Monoclinic TbMn2Cu2Al8 from first principles

The starting structure is that of GdCu4Al8 (C2/m), with Gd replaced by Tb, and the Cu on one of its sites replaced by Mn.

VASP relaxed the atoms and the lattice in PBE, with PBE PAW potentials (Al, Mn_pv, Cu, Tb_3), a 520 eV cutoff, Gaussian smearing of 0.1 eV and 4×4×6 k-points along the computed cell's own vectors. The spins are collinear and spin–orbit coupling is left out, so no moment has an orbital part. An atom's moment is the part within a sphere round it, so the atoms' moments needn't add up to the cell's. In a test, such moments on V to Ni lay typically 0.2 to 0.4 μB from measured ordered moments. In a test, a search of spin orders like the one below ended with antiparallel spins for three in four known antiferromagnets, and with parallel ones for seven in eight ferromagnets.

Computing times, on virtual CPUs of a shared Intel Xeon server
Method | k-points | Work | Runs | Total CPU time
PBE (VASP) | 4×4×6 | 1 cell of 13 atoms, relaxed | 7 | 3.2 h
A total includes any relaxation, mostly from another method's geometry, and further runs for band edges, spin states, other properties or references, whose cells and meshes can differ.

The 4f electrons of Tb are frozen in the core, as in Tb³⁺, so no computed moment includes theirs. By Hund's rules the free ion has 9 μB, from spin and orbit together, and a crystal's field can lower that. The PBE formation energy is against the pure elements, each relaxed by the same method, and has no fitted corrections. In a test on known compounds, such values lay typically 0.05 eV per atom from measured enthalpies, and over 0.18 in one case of ten. It doesn't show whether the crystal is stable against other compounds.

Property | Method and value
Net spin moment of the 13-atom cell, without the 4f electrons of Tb | PBE gives 0.00 μB
Formation energy | PBE gives −0.317 eV/atom
Volume | PBE gives 15.27 Å³ per atom

In PBE the state given has antiparallel spins that cancel, and no gap or one of under 0.1 eV. Its spins started with sizes of 4 μB on Mn. The crystal was first relaxed from a start with parallel spins, and two other patterns of signs were then tried at that geometry. The lower lay 2 meV per atom of Mn below the first state, so it was relaxed in its turn and is the one given. The first had parallel spins, with a net moment of 3.33 μB for this cell. So small a difference leaves the true order open. The relaxation kept the symmetry of the atoms and their starting spins. Any distortions of under 0.02 Å were then averaged out.

The crystal is monoclinic (C2/m). Its 13-atom cell in fractional coordinates:
a, b, c = 6.736, 6.736, 5.155 Å; α, β, γ = 112.91°, 112.91°, 81.67°
Al 0.2223 0.2223 0.7165
Al 0.2222 0.7778 0.5
Al 0.3454 0.3454 0.3698
Al 0.3435 0.6565 0
Al 0.6565 0.3435 0
Al 0.6546 0.6546 0.6302
Al 0.7777 0.7777 0.2835
Al 0.7778 0.2222 0.5
Mn 0 0.5 0.5
Mn 0.5 0 0.5
Cu 0 0.5 0
Cu 0.5 0 0
Tb 0 0 0

Spin moments in μB, without the 4f electrons of Tb, in the same order of atoms:
PBE: 0.00 0.00 0.00 0.00 0.00 0.00 0.00 0.00 1.72 −1.72 0.00 0.00 0.00